Crystal record: YScCl6 (R3)

The starting structure is that of YI3 (R-3), with I replaced by Cl and half of the Y replaced by Sc in one ordered arrangement.

Structure relaxed by PBE+D3(BJ) in the program GPAW. Also run on that structure: the hybrid HSE06 (VASP) and GLLB-SC (GPAW). Relaxed separately: the machine-learned potential PET-OMAD-S+D3(BJ).

Computing times, on virtual CPUs of a shared server
Method | k-points | One run
PBE+D3(BJ) (GPAW) | 4×4×4 | 2.1 min on 2 CPUs
GLLB-SC (GPAW) | 4×4×4 | 2.2 min on 2 CPUs
HSE06 (VASP) | 3×3×3 | not given
PET-OMAD-S+D3(BJ) | n/a | under 1 s on 1 CPU
One run is the wall time to compute the 8-atom cell from scratch, at fixed geometry with those k-points, plus any analysis of its bands, orbitals and charges, which differs between methods.

Property | Method and value
Band gap (eV) | PBE+D3(BJ) gives 3.91, HSE06 gives 5.49, GLLB-SC gives 6.71
Formation energy (eV/atom) | PBE+D3(BJ) gives −2.363, PET-OMAD-S+D3(BJ) gives −2.329
Volume per atom (Å³) | PBE+D3(BJ) gives 27.31, PET-OMAD-S+D3(BJ) gives 26.01
Bulk modulus (GPa) | PBE+D3(BJ) gives 15, PET-OMAD-S+D3(BJ) gives 15
Harmonic-mean hole mass (m_e) | PBE+D3(BJ) gives 1.40, GLLB-SC gives 1.54
Shear modulus (GPa) | PBE+D3(BJ) gives 7, PET-OMAD-S+D3(BJ) gives 8

In PBE+D3(BJ) the gap is indirect; the valence edge is mainly Cl p; the conduction edge is mainly Sc d.

At 0 K, PBE+D3(BJ) finds no imaginary vibration at the zone centre.

data_YScCl6
_symmetry_space_group_name_H-M 'R3'
_symmetry_Int_Tables_number 146
_cell_length_a 6.566
_cell_length_b 6.566
_cell_length_c 17.555
_cell_angle_alpha 90
_cell_angle_beta 90
_cell_angle_gamma 120
loop_
_atom_site_label
_atom_site_fract_x
_atom_site_fract_y
_atom_site_fract_z
Cl1 0.351 0.0286 0.085
Cl2 0.3487 0.3175 0.2485
Sc1 0 0 0.8335
Y1 0 0 0.1659

Y has 6 Cl at 2.63 Å; Sc has 6 Cl at 2.49 Å.